Relaxed structures: Y3Au2Ga

In Y3Au2Ga, every Au atom was replaced by Ag, Pt or Hg. Each began in the structure of Y3Au2Ga, and the atoms and the lattice relaxed within its symmetry.

Y3Au2Ga (P4/mmm), relaxed in mBEEF (VASP):
{"group": "P4/mmm", "cell": {"a": 3.595, "c": 10.693}, "sites": [["Au", "2h", 0.5, 0.5, 0.1725], ["Ga", "1d", 0.5, 0.5, 0.5], ["Y", "1a", 0, 0, 0], ["Y", "2g", 0, 0, 0.3325]]}

Y3Au2Ga (P4/mmm), relaxed in HSE12s (our DFT code):
{"group": "P4/mmm", "cell": {"a": 3.584, "c": 10.863}, "sites": [["Au", "2h", 0.5, 0.5, 0.1708], ["Ga", "1d", 0.5, 0.5, 0.5], ["Y", "1a", 0, 0, 0], ["Y", "2g", 0, 0, 0.3332]]}

Y3Au2Ga (P4/mmm), relaxed in rev-vdW-DF2 (CP2K):
{"group": "P4/mmm", "cell": {"a": 3.561, "c": 10.799}, "sites": [["Au", "2h", 0.5, 0.5, 0.1708], ["Ga", "1d", 0.5, 0.5, 0.5], ["Y", "1a", 0, 0, 0], ["Y", "2g", 0, 0, 0.3335]]}

Y3Ag2Ga (P4/mmm), relaxed in LDA (VASP):
{"group": "P4/mmm", "cell": {"a": 3.503, "c": 10.686}, "sites": [["Ag", "2h", 0.5, 0.5, 0.1706], ["Ga", "1d", 0.5, 0.5, 0.5], ["Y", "1a", 0, 0, 0], ["Y", "2g", 0, 0, 0.3375]]}

Y3Ag2Ga (P4/mmm), relaxed in r2SCAN+D3(BJ) (our DFT code):
{"group": "P4/mmm", "cell": {"a": 3.57, "c": 10.833}, "sites": [["Ag", "2h", 0.5, 0.5, 0.1704], ["Ga", "1d", 0.5, 0.5, 0.5], ["Y", "1a", 0, 0, 0], ["Y", "2g", 0, 0, 0.3379]]}

Y3Ag2Ga (P4/mmm), relaxed in mBEEF (VASP):
{"group": "P4/mmm", "cell": {"a": 3.628, "c": 10.8}, "sites": [["Ag", "2h", 0.5, 0.5, 0.1722], ["Ga", "1d", 0.5, 0.5, 0.5], ["Y", "1a", 0, 0, 0], ["Y", "2g", 0, 0, 0.3372]]}

Y3Ag2Ga (P4/mmm), relaxed in HSE06 (our DFT code):
{"group": "P4/mmm", "cell": {"a": 3.602, "c": 10.984}, "sites": [["Ag", "2h", 0.5, 0.5, 0.1712], ["Ga", "1d", 0.5, 0.5, 0.5], ["Y", "1a", 0, 0, 0], ["Y", "2g", 0, 0, 0.338]]}

Y3Ag2Ga (P4/mmm), relaxed in HSE12s (our DFT code):
{"group": "P4/mmm", "cell": {"a": 3.61, "c": 11.016}, "sites": [["Ag", "2h", 0.5, 0.5, 0.1709], ["Ga", "1d", 0.5, 0.5, 0.5], ["Y", "1a", 0, 0, 0], ["Y", "2g", 0, 0, 0.3382]]}

Y3Ag2Ga (P4/mmm), relaxed in rev-vdW-DF2 (CP2K):
{"group": "P4/mmm", "cell": {"a": 3.58, "c": 10.906}, "sites": [["Ag", "2h", 0.5, 0.5, 0.1694], ["Ga", "1d", 0.5, 0.5, 0.5], ["Y", "1a", 0, 0, 0], ["Y", "2g", 0, 0, 0.3377]]}

Y3Pt2Ga (P4/mmm), relaxed in PBEsol (our DFT code):
{"group": "P4/mmm", "cell": {"a": 3.456, "c": 10.615}, "sites": [["Ga", "1d", 0.5, 0.5, 0.5], ["Pt", "2h", 0.5, 0.5, 0.1675], ["Y", "1a", 0, 0, 0], ["Y", "2g", 0, 0, 0.3243]]}

Y3Pt2Ga (P4/mmm), relaxed in LDA (VASP):
{"group": "P4/mmm", "cell": {"a": 3.423, "c": 10.522}, "sites": [["Ga", "1d", 0.5, 0.5, 0.5], ["Pt", "2h", 0.5, 0.5, 0.1676], ["Y", "1a", 0, 0, 0], ["Y", "2g", 0, 0, 0.3254]]}

Y3Pt2Ga (P4/mmm), relaxed in r2SCAN+D3(BJ) (our DFT code):
{"group": "P4/mmm", "cell": {"a": 3.466, "c": 10.7}, "sites": [["Ga", "1d", 0.5, 0.5, 0.5], ["Pt", "2h", 0.5, 0.5, 0.1671], ["Y", "1a", 0, 0, 0], ["Y", "2g", 0, 0, 0.324]]}

Y3Pt2Ga (P4/mmm), relaxed in mBEEF (VASP):
{"group": "P4/mmm", "cell": {"a": 3.495, "c": 10.727}, "sites": [["Ga", "1d", 0.5, 0.5, 0.5], ["Pt", "2h", 0.5, 0.5, 0.1682], ["Y", "1a", 0, 0, 0], ["Y", "2g", 0, 0, 0.3222]]}

Y3Pt2Ga (P4/mmm), relaxed in HSE06 (our DFT code):
{"group": "P4/mmm", "cell": {"a": 3.488, "c": 10.795}, "sites": [["Ga", "1d", 0.5, 0.5, 0.5], ["Pt", "2h", 0.5, 0.5, 0.1687], ["Y", "1a", 0, 0, 0], ["Y", "2g", 0, 0, 0.3223]]}

Y3Pt2Ga (P4/mmm), relaxed in HSE12s (our DFT code):
{"group": "P4/mmm", "cell": {"a": 3.49, "c": 10.8}, "sites": [["Ga", "1d", 0.5, 0.5, 0.5], ["Pt", "2h", 0.5, 0.5, 0.1684], ["Y", "1a", 0, 0, 0], ["Y", "2g", 0, 0, 0.3221]]}

Y3Pt2Ga (P4/mmm), relaxed in rev-vdW-DF2 (CP2K):
{"group": "P4/mmm", "cell": {"a": 3.492, "c": 10.693}, "sites": [["Ga", "1d", 0.5, 0.5, 0.5], ["Pt", "2h", 0.5, 0.5, 0.1673], ["Y", "1a", 0, 0, 0], ["Y", "2g", 0, 0, 0.3239]]}

Y3Hg2Ga (P4/mmm), relaxed in PBEsol (our DFT code):
{"group": "P4/mmm", "cell": {"a": 3.607, "c": 10.958}, "sites": [["Ga", "1d", 0.5, 0.5, 0.5], ["Hg", "2h", 0.5, 0.5, 0.1709], ["Y", "1a", 0, 0, 0], ["Y", "2g", 0, 0, 0.3423]]}

Y3Hg2Ga (P4/mmm), relaxed in LDA (VASP):
{"group": "P4/mmm", "cell": {"a": 3.568, "c": 10.856}, "sites": [["Ga", "1d", 0.5, 0.5, 0.5], ["Hg", "2h", 0.5, 0.5, 0.1716], ["Y", "1a", 0, 0, 0], ["Y", "2g", 0, 0, 0.343]]}

Y3Hg2Ga (P4/mmm), relaxed in r2SCAN+D3(BJ) (our DFT code):
{"group": "P4/mmm", "cell": {"a": 3.621, "c": 11.037}, "sites": [["Ga", "1d", 0.5, 0.5, 0.5], ["Hg", "2h", 0.5, 0.5, 0.1699], ["Y", "1a", 0, 0, 0], ["Y", "2g", 0, 0, 0.342]]}

Y3Hg2Ga (P4/mmm), relaxed in mBEEF (VASP):
{"group": "P4/mmm", "cell": {"a": 3.656, "c": 11.079}, "sites": [["Ga", "1d", 0.5, 0.5, 0.5], ["Hg", "2h", 0.5, 0.5, 0.1708], ["Y", "1a", 0, 0, 0], ["Y", "2g", 0, 0, 0.3408]]}

Y3Hg2Ga (P4/mmm), relaxed in HSE06 (our DFT code):
{"group": "P4/mmm", "cell": {"a": 3.674, "c": 10.989}, "sites": [["Ga", "1d", 0.5, 0.5, 0.5], ["Hg", "2h", 0.5, 0.5, 0.1692], ["Y", "1a", 0, 0, 0], ["Y", "2g", 0, 0, 0.3402]]}

Y3Hg2Ga (P4/mmm), relaxed in HSE12s (our DFT code):
{"group": "P4/mmm", "cell": {"a": 3.68, "c": 11.018}, "sites": [["Ga", "1d", 0.5, 0.5, 0.5], ["Hg", "2h", 0.5, 0.5, 0.1691], ["Y", "1a", 0, 0, 0], ["Y", "2g", 0, 0, 0.3404]]}

Y3Hg2Ga (P4/mmm), relaxed in rev-vdW-DF2 (CP2K):
{"group": "P4/mmm", "cell": {"a": 3.647, "c": 11.066}, "sites": [["Ga", "1d", 0.5, 0.5, 0.5], ["Hg", "2h", 0.5, 0.5, 0.1703], ["Y", "1a", 0, 0, 0], ["Y", "2g", 0, 0, 0.3424]]}

Y3Hg2Ga (P4/mmm), held on the lattice of Y3Au2Ga, relaxed in r2SCAN (our DFT code):
{"group": "P4/mmm", "cell": {"a": 3.571, "c": 10.812}, "sites": [["Ga", "1d", 0.5, 0.5, 0.5], ["Hg", "2h", 0.5, 0.5, 0.171], ["Y", "1a", 0, 0, 0], ["Y", "2g", 0, 0, 0.3426]]}

Y3Hg2Ga (P4/mmm), held on the lattice of Y3Au2Ga, relaxed in PBEsol (our DFT code):
{"group": "P4/mmm", "cell": {"a": 3.527, "c": 10.737}, "sites": [["Ga", "1d", 0.5, 0.5, 0.5], ["Hg", "2h", 0.5, 0.5, 0.172], ["Y", "1a", 0, 0, 0], ["Y", "2g", 0, 0, 0.3433]]}

Y3Hg2Ga (P4/mmm), held on the lattice of Y3Au2Ga, relaxed in LDA (VASP):
{"group": "P4/mmm", "cell": {"a": 3.489, "c": 10.65}, "sites": [["Ga", "1d", 0.5, 0.5, 0.5], ["Hg", "2h", 0.5, 0.5, 0.1727], ["Y", "1a", 0, 0, 0], ["Y", "2g", 0, 0, 0.344]]}

Y3Hg2Ga (P4/mmm), held on the lattice of Y3Au2Ga, relaxed in r2SCAN+D3(BJ) (our DFT code):
{"group": "P4/mmm", "cell": {"a": 3.55, "c": 10.749}, "sites": [["Ga", "1d", 0.5, 0.5, 0.5], ["Hg", "2h", 0.5, 0.5, 0.1712], ["Y", "1a", 0, 0, 0], ["Y", "2g", 0, 0, 0.3427]]}

Y3Hg2Ga (P4/mmm), held on the lattice of Y3Au2Ga, relaxed in mBEEF (VASP):
{"group": "P4/mmm", "cell": {"a": 3.595, "c": 10.693}, "sites": [["Ga", "1d", 0.5, 0.5, 0.5], ["Hg", "2h", 0.5, 0.5, 0.1725], ["Y", "1a", 0, 0, 0], ["Y", "2g", 0, 0, 0.3416]]}

Y3Hg2Ga (P4/mmm), held on the lattice of Y3Au2Ga, relaxed in HSE06 (our DFT code):
{"group": "P4/mmm", "cell": {"a": 3.58, "c": 10.84}, "sites": [["Ga", "1d", 0.5, 0.5, 0.5], ["Hg", "2h", 0.5, 0.5, 0.17], ["Y", "1a", 0, 0, 0], ["Y", "2g", 0, 0, 0.3413]]}

Y3Hg2Ga (P4/mmm), held on the lattice of Y3Au2Ga, relaxed in HSE12s (our DFT code):
{"group": "P4/mmm", "cell": {"a": 3.584, "c": 10.863}, "sites": [["Ga", "1d", 0.5, 0.5, 0.5], ["Hg", "2h", 0.5, 0.5, 0.1699], ["Y", "1a", 0, 0, 0], ["Y", "2g", 0, 0, 0.3415]]}

Y3Hg2Ga (P4/mmm), held on the lattice of Y3Au2Ga, relaxed in rev-vdW-DF2 (CP2K):
{"group": "P4/mmm", "cell": {"a": 3.561, "c": 10.799}, "sites": [["Ga", "1d", 0.5, 0.5, 0.5], ["Hg", "2h", 0.5, 0.5, 0.1715], ["Y", "1a", 0, 0, 0], ["Y", "2g", 0, 0, 0.3433]]}
